In2GaAlS6 (P-6m2)

In2GaAlS6 was built from In2GaAlO6 (P-6m2; itself made from InGaO3 by substitution) by replacing O by S.

We optimised the atoms and lattice with plane-wave PBE in VASP, keeping the symmetry. We then ran the hybrid HSE06 (our DFT code) on the result. For comparison we relaxed it with the machine-learned potential MACE-MPA-0.

Computing times, on virtual CPUs of a shared Intel Xeon (Granite Rapids) server
Method | k-points | One run
PBE (VASP) | 7×7×2 | not given
r2SCAN (our DFT code) | 7×7×2 | 30 s on 1 CPU
HSE06 (our DFT code) | 4×4×1 | 83 s on 1 CPU
MACE-MPA-0 | n/a | under 1 s on 1 CPU
One run is the wall time to compute the 10-atom cell from scratch, at fixed geometry with those k-points, plus any analysis of its bands, orbitals and charges, which differs between methods.

A machine-learned potential finds that this structure, once disturbed, distorts and gains at least 64 meV per atom. The formation energy's elemental references include the S8 molecule.

The crystal is hexagonal (P-6m2). Its primitive cell in POSCAR format:
In2GaAlS6
1.0
1.9985 3.4615 0
-3.997 0 0
0 0 15.5015
S Al Ga In
6 1 1 2
Direct
0.6667 0.3333 0.1589
0.3333 0.6667 0.6641
0.3333 0.6667 0.3359
0.6667 0.3333 0.8411
0 0 0
0 0 0.5
0.6667 0.3333 0
0.3333 0.6667 0.5
0 0 0.2478
0 0 0.7522

Al has 5 S at 2.31 to 2.46 Å; In has 6 S at 2.68 to 2.69 Å; Ga has 5 S at 2.31 to 2.54 Å.

At 0 K, r2SCAN in our DFT code finds it unstable, with imaginary vibration at the zone centre (down to 110i cm⁻¹).

Band gap (eV): PBE gives 0.18, HSE06 gives 1.10
Formation energy (eV/atom): PBE gives −0.588, MACE-MPA-0 gives −0.622
Volume per atom (Å³): PBE gives 21.45, MACE-MPA-0 gives 21.21
Bulk modulus (GPa): MACE-MPA-0 gives 82

The PBE gap is so narrow that the bands may be crossed or inverted. r2SCAN in our DFT code disagrees on the formation energy, giving −0.806 eV/atom.